Relaxed structures: HfZrSiGe

In HfZrSiGe, a fraction x of the Zr atoms was replaced by Sc. Every composition used one cell of 16 atoms with 4 of these sites, and the atoms and the lattice relaxed.

Hf2ZrScSi2Ge2 (Pm), relaxed in PBEsol (VASP):
{"group": "Pm", "cell": {"a": 5.289, "b": 3.774, "c": 7.024, "beta": 90.23}, "sites": [["Ge", "1a", 0.8559, 0, 0.795], ["Ge", "1b", 0.3522, 0.5, 0.2072], ["Hf", "1a", 0.127, 0, 0.4328], ["Hf", "1b", 0.6243, 0.5, 0.5689], ["Sc", "1b", 0.8716, 0.5, 0.0761], ["Si", "1a", 0.6491, 0, 0.2947], ["Si", "1b", 0.1475, 0.5, 0.7028], ["Zr", "1a", 0.3724, 0, 0.9225]]}

HfScSiGe (Pmn21), relaxed in PBEsol (VASP):
{"group": "Pmn2_1", "cell": {"a": 3.719, "b": 7.175, "c": 5.272}, "sites": [["Ge", "2a", 0, 0.2067, 0.1461], ["Hf", "2a", 0, 0.5636, 0.8769], ["Sc", "2a", 0, 0.0747, 0.6265], ["Si", "2a", 0, 0.7058, 0.3505]]}
